Relaxed structures: SrCu2As2

In SrCu2As2, every As atom was replaced by P or Ge. Each began in the structure of SrCu2As2, and the atoms and the lattice relaxed within its symmetry.

SrCu2As2 (I4/mmm), relaxed in r2SCAN (VASP):
{"group": "I4/mmm", "cell": {"a": 4.188, "c": 10.839}, "sites": [["As", "4e", 0, 0, 0.3702], ["Cu", "4d", 0, 0.5, 0.25], ["Sr", "2a", 0, 0, 0]]}

SrCu2P2 (I4/mmm), relaxed in r2SCAN (VASP):
{"group": "I4/mmm", "cell": {"a": 4.134, "c": 9.734}, "sites": [["Cu", "4d", 0, 0.5, 0.25], ["P", "4e", 0, 0, 0.378], ["Sr", "2a", 0, 0, 0]]}

SrCu2P2 (I4/mmm), relaxed in PBEsol (VASP):
{"group": "I4/mmm", "cell": {"a": 4.083, "c": 9.701}, "sites": [["Cu", "4d", 0, 0.5, 0.25], ["P", "4e", 0, 0, 0.3775], ["Sr", "2a", 0, 0, 0]]}

SrCu2Ge2 (I4/mmm), relaxed in r2SCAN (VASP):
{"group": "I4/mmm", "cell": {"a": 4.251, "c": 10.203}, "sites": [["Cu", "4d", 0, 0.5, 0.25], ["Ge", "4e", 0, 0, 0.3728], ["Sr", "2a", 0, 0, 0]]}

SrCu2P2 (I4/mmm), held on the lattice of SrCu2As2, relaxed in r2SCAN (VASP):
{"group": "I4/mmm", "cell": {"a": 4.187, "c": 10.842}, "sites": [["Cu", "4d", 0, 0.5, 0.25], ["P", "4e", 0, 0, 0.362], ["Sr", "2a", 0, 0, 0]]}

SrCu2P2 (I4/mmm), held on the lattice of SrCu2As2, relaxed in PBEsol (VASP):
{"group": "I4/mmm", "cell": {"a": 4.142, "c": 10.778}, "sites": [["Cu", "4d", 0, 0.5, 0.25], ["P", "4e", 0, 0, 0.3639], ["Sr", "2a", 0, 0, 0]]}
